Relaxed structures: Zr4MoIn3

One point defect at a time was put into Zr4MoIn3: Zr-on-Mo antisite; In vacancy (12-fold site); Mo interstitial. The perfect cell has 32 atoms. Its lattice was held, and the atoms relaxed.

Zr4MoIn3 (P4/mmm), relaxed in r2SCAN:
{"group": "P4/mmm", "cell": {"a": 3.381, "c": 14.989}, "sites": [["In", "1d", 0.5, 0.5, 0.5], ["In", "2h", 0.5, 0.5, 0.2343], ["Mo", "1c", 0.5, 0.5, 0], ["Zr", "2g", 0, 0, 0.1021], ["Zr", "2g", 0, 0, 0.3648]]}

Zr4MoIn3 (P4/mmm), relaxed in PBEsol:
{"group": "P4/mmm", "cell": {"a": 3.337, "c": 14.918}, "sites": [["In", "1d", 0.5, 0.5, 0.5], ["In", "2h", 0.5, 0.5, 0.2347], ["Mo", "1c", 0.5, 0.5, 0], ["Zr", "2g", 0, 0, 0.1019], ["Zr", "2g", 0, 0, 0.3651]]}

Zr4MoIn3 (P4/mmm), relaxed in r2SCAN+SOC:
{"group": "P4/mmm", "cell": {"a": 3.382, "c": 14.966}, "sites": [["In", "1d", 0.5, 0.5, 0.5], ["In", "2h", 0.5, 0.5, 0.2343], ["Mo", "1c", 0.5, 0.5, 0], ["Zr", "2g", 0, 0, 0.1023], ["Zr", "2g", 0, 0, 0.3649]]}

A neutral Zr-on-Mo antisite in Zr4MoIn3 (P4/mmm), 32-atom cell, relaxed in r2SCAN:
{"group": "I4/mmm", "cell": {"a": 6.762, "c": 29.977}, "sites": [["In", "4d", 0, 0.5, 0.25], ["In", "4e", 0, 0, 0.1152], ["In", "4e", 0, 0, 0.2506], ["In", "4e", 0, 0, 0.3782], ["In", "8g", 0, 0.5, 0.1185], ["Mo", "2b", 0, 0, 0.5], ["Mo", "4c", 0, 0.5, 0], ["Zr", "2a", 0, 0, 0], ["Zr", "16m", 0.2399, 0.2399, 0.4471], ["Zr", "16m", 0.2469, 0.2469, 0.1837]]}

A neutral Zr-on-Mo antisite in Zr4MoIn3 (P4/mmm), 32-atom cell, relaxed in PBEsol:
{"group": "I4/mmm", "cell": {"a": 6.674, "c": 29.835}, "sites": [["In", "4d", 0, 0.5, 0.25], ["In", "4e", 0, 0, 0.1216], ["In", "4e", 0, 0, 0.2493], ["In", "4e", 0, 0, 0.3846], ["In", "8g", 0, 0.5, 0.1186], ["Mo", "2a", 0, 0, 0], ["Mo", "4c", 0, 0.5, 0], ["Zr", "2b", 0, 0, 0.5], ["Zr", "16m", 0.2404, 0.2404, 0.0527], ["Zr", "16m", 0.2469, 0.2469, 0.3164]]}

A neutral Zr-on-Mo antisite in Zr4MoIn3 (P4/mmm), 32-atom cell, relaxed in r2SCAN+SOC:
{"group": "I4/mmm", "cell": {"a": 6.765, "c": 29.932}, "sites": [["In", "4d", 0, 0.5, 0.25], ["In", "4e", 0, 0, 0.1219], ["In", "4e", 0, 0, 0.2494], ["In", "4e", 0, 0, 0.3848], ["In", "8g", 0, 0.5, 0.1185], ["Mo", "2a", 0, 0, 0], ["Mo", "4c", 0, 0.5, 0], ["Zr", "2b", 0, 0, 0.5], ["Zr", "16m", 0.2399, 0.2399, 0.0529], ["Zr", "16m", 0.2469, 0.2469, 0.3163]]}

A neutral In vacancy (12-fold site) in Zr4MoIn3 (P4/mmm), 32-atom cell, relaxed in r2SCAN:
{"group": "I4/mmm", "cell": {"a": 6.762, "c": 29.977}, "sites": [["In", "2a", 0, 0, 0], ["In", "4c", 0, 0.5, 0], ["In", "4e", 0, 0, 0.1316], ["In", "4e", 0, 0, 0.3715], ["In", "8g", 0, 0.5, 0.1311], ["Mo", "4d", 0, 0.5, 0.25], ["Mo", "4e", 0, 0, 0.246], ["Zr", "16m", 0.2479, 0.2479, 0.3016], ["Zr", "16m", 0.2485, 0.2485, 0.4354]]}

A neutral In vacancy (12-fold site) in Zr4MoIn3 (P4/mmm), 32-atom cell, relaxed in PBEsol:
{"group": "I4/mmm", "cell": {"a": 6.674, "c": 29.835}, "sites": [["In", "2a", 0, 0, 0], ["In", "4c", 0, 0.5, 0], ["In", "4e", 0, 0, 0.1302], ["In", "4e", 0, 0, 0.3703], ["In", "8g", 0, 0.5, 0.1307], ["Mo", "4d", 0, 0.5, 0.25], ["Mo", "4e", 0, 0, 0.2495], ["Zr", "16m", 0.2467, 0.2467, 0.4358], ["Zr", "16m", 0.2492, 0.2492, 0.3015]]}

A neutral In vacancy (12-fold site) in Zr4MoIn3 (P4/mmm), 32-atom cell, relaxed in r2SCAN+SOC:
{"group": "I4/mmm", "cell": {"a": 6.765, "c": 29.932}, "sites": [["In", "2a", 0, 0, 0], ["In", "4c", 0, 0.5, 0], ["In", "4e", 0, 0, 0.1315], ["In", "4e", 0, 0, 0.3714], ["In", "8g", 0, 0.5, 0.131], ["Mo", "4d", 0, 0.5, 0.25], ["Mo", "4e", 0, 0, 0.246], ["Zr", "16m", 0.248, 0.248, 0.3017], ["Zr", "16m", 0.2484, 0.2484, 0.4354]]}

A neutral Mo interstitial in Zr4MoIn3 (P4/mmm), 32-atom cell, relaxed in r2SCAN:
{"group": "Imm2", "cell": {"a": 6.762, "b": 29.977, "c": 6.762}, "sites": [["In", "4c", 0.2085, 0.5, 0.8134], ["In", "4c", 0.2338, 0.5, 0.2429], ["In", "8e", 0.2444, 0.3629, 0.2452], ["In", "8e", 0.2448, 0.3652, 0.7478], ["Mo", "2a", 0, 0, 0.0478], ["Mo", "8e", 0.25, 0.2491, 0.7469], ["Zr", "4d", 0, 0.069, 0.4725], ["Zr", "4d", 0, 0.0784, 0.9714], ["Zr", "4d", 0, 0.1986, 0.4967], ["Zr", "4d", 0, 0.1993, 0.9982], ["Zr", "4d", 0, 0.2996, 0.9946], ["Zr", "4d", 0, 0.3002, 0.4982], ["Zr", "4d", 0, 0.4246, 0.0205], ["Zr", "4d", 0, 0.4336, 0.5208]]}

A neutral Mo interstitial in Zr4MoIn3 (P4/mmm), 32-atom cell, relaxed in PBEsol:
{"group": "Imm2", "cell": {"a": 6.674, "b": 29.835, "c": 6.674}, "sites": [["In", "4c", 0.2075, 0.5, 0.8135], ["In", "4c", 0.2331, 0.5, 0.2432], ["In", "8e", 0.2446, 0.3629, 0.2447], ["In", "8e", 0.245, 0.3655, 0.748], ["Mo", "2a", 0, 0, 0.0492], ["Mo", "8e", 0.25, 0.2508, 0.2468], ["Zr", "4d", 0, 0.0685, 0.473], ["Zr", "4d", 0, 0.0785, 0.9713], ["Zr", "4d", 0, 0.1988, 0.4962], ["Zr", "4d", 0, 0.1993, 0.9984], ["Zr", "4d", 0, 0.2995, 0.994], ["Zr", "4d", 0, 0.3002, 0.4984], ["Zr", "4d", 0, 0.4247, 0.0209], ["Zr", "4d", 0, 0.4337, 0.5204]]}

A neutral Mo interstitial in Zr4MoIn3 (P4/mmm), 32-atom cell, relaxed in r2SCAN+SOC:
{"group": "Imm2", "cell": {"a": 6.765, "b": 29.932, "c": 6.765}, "sites": [["In", "4c", 0.2083, 0.5, 0.814], ["In", "4c", 0.2344, 0.5, 0.2433], ["In", "8e", 0.2442, 0.3629, 0.2451], ["In", "8e", 0.2445, 0.3652, 0.7477], ["Mo", "2a", 0, 0, 0.0489], ["Mo", "8e", 0.25, 0.2491, 0.7468], ["Zr", "4d", 0, 0.0691, 0.4719], ["Zr", "4d", 0, 0.0785, 0.9709], ["Zr", "4d", 0, 0.1985, 0.4966], ["Zr", "4d", 0, 0.1991, 0.9981], ["Zr", "4d", 0, 0.2997, 0.9945], ["Zr", "4d", 0, 0.3002, 0.4981], ["Zr", "4d", 0, 0.4247, 0.0209], ["Zr", "4d", 0, 0.4337, 0.5211]]}
